Crystal record: Tl2LiYI6 (Fm-3m)

Tl2LiYI6 was modelled from Cs2LiYI6 (Fm-3m) by replacing Cs by Tl.

How was it computed?
We optimised the atoms and lattice with plane-wave HSE06 in our DFT code, keeping the symmetry. For comparison we relaxed it with r2SCAN (our DFT code) and the machine-learned potential SevenNet-0.

Computing times, on virtual CPUs of a shared AMD EPYC server
Method | k-points | One run
HSE06 (our DFT code) | 4×4×4 | 41 s on 6 CPUs
HSE06 (VASP) | 2×2×2 | not given
r2SCAN (our DFT code) | 4×4×4 | 32 s on 1 CPU
DSH (VASP) | 2×2×2 | not given
SevenNet-0 | n/a | under 1 s on 1 CPU
One run is the wall time to compute the 10-atom cell from scratch, at fixed geometry with those k-points, plus any analysis of its bands, orbitals and charges, which differs between methods. One run of DSH (VASP) leaves out the run for its permittivity. Semilocal runs correct the energies, forces and stresses of HSE06 (VASP) for a coarse k-mesh, and a single run's time leaves them out.

A machine-learned potential finds that this structure, once disturbed, distorts and gains at least 60 meV per atom. Spin-orbit coupling is left out of the properties listed below, though the crystal holds I and Tl. The formation energy's elemental references include the I2 molecule.

Where are the atoms?
The crystal is cubic (Fm-3m). Its primitive cell in fractional coordinates:
a, b, c = 8.357, 8.357, 8.357 Å; α, β, γ = 60°, 60°, 60°
Li 0 0 0
Y 0.5 0.5 0.5
I 0.7528 0.2472 0.2472
I 0.2472 0.7528 0.7528
I 0.2472 0.7528 0.2472
I 0.7528 0.2472 0.7528
I 0.2472 0.2472 0.7528
I 0.7528 0.7528 0.2472
Tl 0.25 0.25 0.25
Tl 0.75 0.75 0.75

What does the calculation predict?
Method | Band gap (eV) | Formation energy (eV/atom) | Volume per atom (Å³) | Highest TO phonon at Γ (cm⁻¹)
HSE06 | 3.38 | −1.225 | 41.27 | 199
r2SCAN | 2.90 | −1.305 | 40.94 | 210
SevenNet-0 | n/a | −1.157 | 41.29 | 157

In HSE06 the gap is nearly direct; the valence edge is mainly I p; the conduction edge is mainly Tl p. LDA in our DFT code disagrees on the volume per atom, giving 36.42 Å³. Local-orbital WC in the program SIESTA disagrees on the highest TO phonon at Γ, giving 272 cm⁻¹.

What is known of its stability?
At 0 K, HSE06 finds it unstable, with imaginary vibration at the zone centre (down to 36i cm⁻¹).